Relaxed structures: ZrPtGe

In ZrPtGe, one Zr atom in 8 was replaced by Ti, Lu or Ta. All runs used one cell of 24 atoms, in which the atoms and the lattice relaxed.

Ti substituting for Zr in ZrPtGe (F-43m), 1 in 8, relaxed in PBEsol (VASP):
{"group": "F-43m", "cell": {"a": 12.216}, "sites": [["Ge", "4c", 0.25, 0.25, 0.25], ["Ge", "4d", 0.25, 0.25, 0.75], ["Ge", "24f", 0, 0, 0.2484], ["Pt", "16e", 0.1219, 0.1219, 0.8781], ["Pt", "16e", 0.1251, 0.1251, 0.3749], ["Ti", "4a", 0, 0, 0], ["Zr", "4b", 0, 0, 0.5], ["Zr", "24g", 0.0003, 0.25, 0.75]]}

Lu substituting for Zr in ZrPtGe (F-43m), 1 in 8, relaxed in PBEsol (VASP):
{"group": "F-43m", "cell": {"a": 12.305}, "sites": [["Ge", "4c", 0.25, 0.25, 0.25], ["Ge", "4d", 0.25, 0.25, 0.75], ["Ge", "24f", 0, 0, 0.2503], ["Lu", "4a", 0, 0, 0], ["Pt", "16e", 0.1249, 0.1249, 0.3751], ["Pt", "16e", 0.1276, 0.1276, 0.8724], ["Zr", "4b", 0, 0, 0.5], ["Zr", "24g", 0.0006, 0.25, 0.25]]}

Ta substituting for Zr in ZrPtGe (F-43m), 1 in 8, relaxed in PBEsol (VASP):
{"group": "F-43m", "cell": {"a": 12.238}, "sites": [["Ge", "4c", 0.25, 0.25, 0.25], ["Ge", "4d", 0.25, 0.25, 0.75], ["Ge", "24f", 0, 0, 0.2505], ["Pt", "16e", 0.1214, 0.1214, 0.8786], ["Pt", "16e", 0.1252, 0.1252, 0.3748], ["Ta", "4a", 0, 0, 0], ["Zr", "4b", 0, 0, 0.5], ["Zr", "24g", 0.0005, 0.25, 0.75]]}
